Relaxed structures: CuGe2As3

In CuGe2As3, a fraction x of the As atoms was replaced by Sb. Every composition used one cell of 12 atoms with 6 of these sites, and the atoms and the lattice relaxed.

CuGe2As3 (Cm), relaxed in SOGGA (VASP):
{"group": "Cm", "cell": {"a": 6.84, "b": 11.774, "c": 3.948, "beta": 125.24}, "sites": [["As", "2a", 0.284, 0.5, 0.2841], ["As", "4b", 0.2532, 0.1587, 0.2533], ["Cu", "2a", 0.0005, 0, 0.0005], ["Ge", "4b", 0.0225, 0.3361, 0.0224]]}

CuGe2As3 (Cm), relaxed in HSE06 (our DFT code):
{"group": "Cm", "cell": {"a": 6.893, "b": 11.858, "c": 3.968, "beta": 125.14}, "sites": [["As", "2a", 0.2767, 0.5, 0.2769], ["As", "4b", 0.2562, 0.1614, 0.2562], ["Cu", "2a", 0.0012, 0, 0.0014], ["Ge", "4b", 0.0228, 0.3362, 0.0227]]}

CuGe2As3 (Cm), relaxed in HSEsol (our DFT code):
{"group": "Cm", "cell": {"a": 6.821, "b": 11.744, "c": 3.93, "beta": 125.18}, "sites": [["As", "2a", 0.2785, 0.5, 0.2784], ["As", "4b", 0.2552, 0.161, 0.2553], ["Cu", "2a", 0.0019, 0, 0.0017], ["Ge", "4b", 0.0226, 0.3364, 0.0226]]}

Cu2Ge4SbAs5 (Cm), relaxed in PBEsol (our DFT code):
{"group": "Cm", "cell": {"a": 6.955, "b": 12.026, "c": 6.958, "beta": 109.92}, "sites": [["As", "2a", 0.363, 0.5, 0.6358], ["As", "4b", 0.3718, 0.3425, 0.1253], ["As", "4b", 0.3766, 0.1616, 0.6274], ["Cu", "2a", 0.0069, 0.5, 0.5261], ["Cu", "2a", 0.4745, 0.5, 0.99], ["Ge", "4b", 0.4917, 0.336, 0.5084], ["Ge", "4b", 0.4932, 0.1724, 0.0078], ["Sb", "2a", 0.3531, 0, 0.1465]]}

Cu2Ge4SbAs5 (Cm), relaxed in HSE06 (our DFT code):
{"group": "Cm", "cell": {"a": 6.985, "b": 12.052, "c": 6.985, "beta": 109.95}, "sites": [["As", "2a", 0.3664, 0.5, 0.6323], ["As", "4b", 0.3705, 0.3401, 0.1265], ["As", "4b", 0.3749, 0.1646, 0.6292], ["Cu", "2a", 0.0067, 0.5, 0.5252], ["Cu", "2a", 0.4756, 0.5, 0.9901], ["Ge", "4b", 0.4914, 0.3363, 0.5083], ["Ge", "4b", 0.493, 0.1721, 0.0084], ["Sb", "2a", 0.3556, 0, 0.1436]]}

CuGe2Sb2As (Cm), relaxed in r2SCAN (our DFT code):
{"group": "Cm", "cell": {"a": 7.235, "b": 12.448, "c": 4.189, "beta": 125.36}, "sites": [["As", "2a", 0.287, 0.5, 0.2868], ["Cu", "2a", 0.4702, 0.5, 0.97], ["Ge", "4b", 0.0363, 0.3434, 0.0364], ["Sb", "4b", 0.2531, 0.1555, 0.2532]]}

CuGe2Sb2As (Cm), relaxed in PBEsol (our DFT code):
{"group": "Cm", "cell": {"a": 7.199, "b": 12.4, "c": 4.177, "beta": 125.39}, "sites": [["As", "2a", 0.2908, 0.5, 0.2907], ["Cu", "2a", 0.4685, 0.5, 0.9679], ["Ge", "4b", 0.0365, 0.3434, 0.0364], ["Sb", "4b", 0.2518, 0.1543, 0.2523]]}

CuGe2Sb2As (Cm), relaxed in SOGGA (VASP):
{"group": "Cm", "cell": {"a": 7.17, "b": 12.348, "c": 4.165, "beta": 125.42}, "sites": [["As", "2a", 0.2913, 0.5, 0.2909], ["Cu", "2a", 0.4681, 0.5, 0.9671], ["Ge", "4b", 0.0367, 0.3435, 0.0367], ["Sb", "4b", 0.2517, 0.1542, 0.2523]]}

CuGe2Sb2As (started in Cm), relaxed in HSE06 (our DFT code):
{"group": "Imm2", "cell": {"a": 4.199, "b": 12.432, "c": 5.914}, "sites": [["As", "2b", 0, 0.5, 0.7169], ["Cu", "2a", 0, 0, 0.0311], ["Ge", "4d", 0, 0.3431, 0.9639], ["Sb", "4d", 0, 0.1567, 0.7442]]}

CuGe2Sb2As (started in Cm), relaxed in HSEsol (our DFT code):
{"group": "Imm2", "cell": {"a": 4.155, "b": 12.309, "c": 5.846}, "sites": [["As", "2a", 0, 0, 0.7148], ["Cu", "2b", 0, 0.5, 0.0301], ["Ge", "4d", 0, 0.1567, 0.964], ["Sb", "4d", 0, 0.3436, 0.7454]]}

Cu2Ge4Sb5As (Cm), relaxed in PBEsol (our DFT code):
{"group": "Cm", "cell": {"a": 7.297, "b": 12.582, "c": 7.291, "beta": 109.1}, "sites": [["As", "2a", 0.3578, 0.5, 0.6405], ["Cu", "2a", 0.0212, 0.5, 0.5072], ["Cu", "2a", 0.4956, 0.5, 0.9756], ["Ge", "4b", 0.4835, 0.3435, 0.5156], ["Ge", "4b", 0.4873, 0.1653, 0.0145], ["Sb", "2a", 0.3514, 0, 0.1491], ["Sb", "4b", 0.373, 0.3471, 0.1251], ["Sb", "4b", 0.3751, 0.1572, 0.6267]]}

Cu2Ge4Sb5As (Cm), relaxed in HSE06 (our DFT code):
{"group": "Cm", "cell": {"a": 7.339, "b": 12.619, "c": 7.339, "beta": 109.27}, "sites": [["As", "2a", 0.3621, 0.5, 0.6367], ["Cu", "2a", 0.021, 0.5, 0.5069], ["Cu", "2a", 0.4954, 0.5, 0.9757], ["Ge", "4b", 0.4837, 0.3434, 0.515], ["Ge", "4b", 0.487, 0.1653, 0.0148], ["Sb", "2a", 0.3539, 0, 0.1464], ["Sb", "4b", 0.3712, 0.3448, 0.1264], ["Sb", "4b", 0.3739, 0.1599, 0.6289]]}

CuGe2Sb3 (Cm), relaxed in r2SCAN (our DFT code):
{"group": "Cm", "cell": {"a": 7.417, "b": 12.823, "c": 4.289, "beta": 125.29}, "sites": [["Cu", "2a", 0.0001, 0, 0], ["Ge", "4b", 0.0223, 0.3352, 0.0222], ["Sb", "2a", 0.2871, 0.5, 0.2873], ["Sb", "4b", 0.2521, 0.1573, 0.2522]]}

CuGe2Sb3 (Cm), relaxed in PBEsol (our DFT code):
{"group": "Cm", "cell": {"a": 7.38, "b": 12.781, "c": 4.272, "beta": 125.31}, "sites": [["Cu", "2a", 0.4996, 0.5, 0.9995], ["Ge", "4b", 0.0225, 0.335, 0.0223], ["Sb", "2a", 0.2888, 0.5, 0.289], ["Sb", "4b", 0.2513, 0.1563, 0.2515]]}

CuGe2Sb3 (Cm), relaxed in SOGGA (VASP):
{"group": "Cm", "cell": {"a": 7.349, "b": 12.731, "c": 4.258, "beta": 125.34}, "sites": [["Cu", "2a", 0.4994, 0.5, 0.9993], ["Ge", "4b", 0.0225, 0.335, 0.0222], ["Sb", "2a", 0.2892, 0.5, 0.2895], ["Sb", "4b", 0.2512, 0.1562, 0.2514]]}

CuGe2Sb3 (Cm), relaxed in HSE06 (our DFT code):
{"group": "Cm", "cell": {"a": 7.424, "b": 12.814, "c": 4.294, "beta": 125.33}, "sites": [["Cu", "2a", 0.499, 0.5, 0.9993], ["Ge", "4b", 0.0226, 0.3352, 0.0224], ["Sb", "2a", 0.2838, 0.5, 0.2841], ["Sb", "4b", 0.254, 0.1587, 0.2539]]}
